Orthorhombic Ti3Nb3Ir2 from first principles

The starting structure is a calculated one from the Open Quantum Materials Database.

Method
r2SCAN: meta-GGA DFT (our DFT code), gave the structure
HSE06: hybrid DFT (our DFT code), relaxed for itself
PBEsol: plane-wave DFT (our DFT code), relaxed for itself

Computing times, on virtual CPUs of a shared AMD EPYC server
Method | k-points | One run
r2SCAN (our DFT code) | 7×7×7 | 79 s on 1 CPU
PBEsol (our DFT code) | 7×7×7 | 55 s on 1 CPU
r2SCAN-L (VASP) | 7×7×7 | not given
r2SCAN+D3(BJ)-ATM+SOC (our DFT code) | 7×7×7 | 2 min on 2 CPUs
HSE06 (our DFT code) | 6×6×6 | 2.1 min on 4 CPUs
HISS (our DFT code) | 6×6×6 | 2.1 min on 4 CPUs
PBEsol+DMFT (w2dynamics) | 8×8×8 | not given
One run is the wall time to compute the 8-atom cell from scratch, at fixed geometry with those k-points, plus any analysis of its bands, orbitals and charges, which differs between methods. DMFT's k-points and times are for primitive cells, which can have fewer atoms, and one run covers its bands and all the iterations of its loop.

HSE06 tends to make a metal's bands too wide and its moments too large, so a GGA is often nearer to measurement. The density of states is a broadened average over interpolated bands, and can be 20% or more from the value at the Fermi level itself.

Structure
data_Ti3Nb3Ir2
_symmetry_space_group_name_H-M 'Pmm2'
_symmetry_Int_Tables_number 25
_cell_length_a 5.075
_cell_length_b 5.088
_cell_length_c 5.049
_cell_angle_alpha 90
_cell_angle_beta 90
_cell_angle_gamma 90
loop_
_atom_site_label
_atom_site_fract_x
_atom_site_fract_y
_atom_site_fract_z
Ti1 0 0 0.9997
Ti2 0.5 0.2494 0.7527
Nb1 0 0 0.5014
Nb2 0.2503 0.5 0.2454
Ir1 0.5 0 0.2519
Ir2 0 0.5 0.7481

Properties
Formation energy (eV/atom): r2SCAN gives −0.584, HSE06 gives −0.617, PBEsol gives −0.540
Volume per atom (Å³): r2SCAN gives 16.30, HSE06 gives 16.16, PBEsol gives 15.94
Bulk modulus (GPa): r2SCAN gives 208, HSE06 gives 215, PBEsol gives 213
Density of states at E_F (states/eV per atom): r2SCAN gives 0.81, HSE06 gives 0.60, PBEsol gives 0.82
Shear modulus (GPa): r2SCAN gives 81, HSE06 gives 77, PBEsol gives 85
Debye temperature from elasticity (K): r2SCAN gives 371, HSE06 gives 360, PBEsol gives 377

It has no band gap in r2SCAN, and the states at the Fermi level are mainly Ti d and Nb d. It has none in HSE06 or HISS either. Dynamical mean-field theory (PBEsol+DMFT in w2dynamics; U = 3 eV and J = 0.48 eV on Nb d; U = 3.7 eV and J = 0.57 eV on Ti d) describes the paramagnet at 600 K. Such results depend on U and J. The paramagnet is a Fermi liquid. It has a mass enhancement of 1.1 and no large unscreened d moment.

Stability
At 0 K, PBEsol finds no imaginary vibration at the zone centre.